Relaxed structures: CH3F

In CH3F, every F atom was replaced by Cl or Br. Each began in the structure of CH3F, and the atoms and the lattice relaxed within its symmetry.

CH3F (P21/c), relaxed in rVV10 (our DFT code):
{"group": "P2_1/c", "cell": {"a": 3.858, "b": 7.443, "c": 6.656, "beta": 113.24}, "sites": [["C", "4e", 0.1238, 0.1435, 0.2674], ["F", "4e", 0.3256, 0.1895, 0.8055], ["H", "4e", 0.1251, 0.0992, 0.4244], ["H", "4e", 0.1631, 0.6683, 0.3519], ["H", "4e", 0.2711, 0.0475, 0.2045]]}

CH3F (P21/c), relaxed in r2SCAN+D3(BJ) (VASP):
{"group": "P2_1/c", "cell": {"a": 3.828, "b": 7.311, "c": 6.534, "beta": 111.71}, "sites": [["C", "4e", 0.1193, 0.1483, 0.2644], ["F", "4e", 0.3238, 0.1846, 0.8075], ["H", "4e", 0.1156, 0.0992, 0.4207], ["H", "4e", 0.1633, 0.6769, 0.352], ["H", "4e", 0.2644, 0.0527, 0.1957]]}

CH3Cl (P21/c), relaxed in rVV10 (our DFT code):
{"group": "P2_1/c", "cell": {"a": 4.122, "b": 8.562, "c": 7.273, "beta": 109.42}, "sites": [["C", "4e", 0.16, 0.1429, 0.3336], ["Cl", "4e", 0.3871, 0.172, 0.878], ["H", "4e", 0.1004, 0.665, 0.2651], ["H", "4e", 0.1597, 0.0999, 0.475], ["H", "4e", 0.2969, 0.0637, 0.2673]]}

CH3Cl (P21/c), relaxed in r2SCAN+D3(BJ) (VASP):
{"group": "P2_1/c", "cell": {"a": 4.011, "b": 8.691, "c": 7.284, "beta": 108.43}, "sites": [["C", "4e", 0.163, 0.1463, 0.3385], ["Cl", "4e", 0.3771, 0.1706, 0.8802], ["H", "4e", 0.0995, 0.6631, 0.2617], ["H", "4e", 0.1559, 0.1043, 0.4777], ["H", "4e", 0.3132, 0.0699, 0.2764]]}

CH3Br (P21/c), relaxed in rVV10 (our DFT code):
{"group": "P2_1/c", "cell": {"a": 4.095, "b": 9.065, "c": 7.49, "beta": 106.65}, "sites": [["Br", "4e", 0.4, 0.1664, 0.883], ["C", "4e", 0.1661, 0.1398, 0.3441], ["H", "4e", 0.0536, 0.6508, 0.2786], ["H", "4e", 0.092, 0.1179, 0.4705], ["H", "4e", 0.3484, 0.0587, 0.3225]]}

CH3Br (P21/c), relaxed in r2SCAN+D3(BJ) (VASP):
{"group": "P2_1/c", "cell": {"a": 4.055, "b": 9.154, "c": 7.387, "beta": 104.14}, "sites": [["Br", "4e", 0.3748, 0.1635, 0.8776], ["C", "4e", 0.1478, 0.147, 0.3405], ["H", "4e", 0.0424, 0.1293, 0.4605], ["H", "4e", 0.0489, 0.6534, 0.2886], ["H", "4e", 0.3386, 0.0658, 0.3318]]}
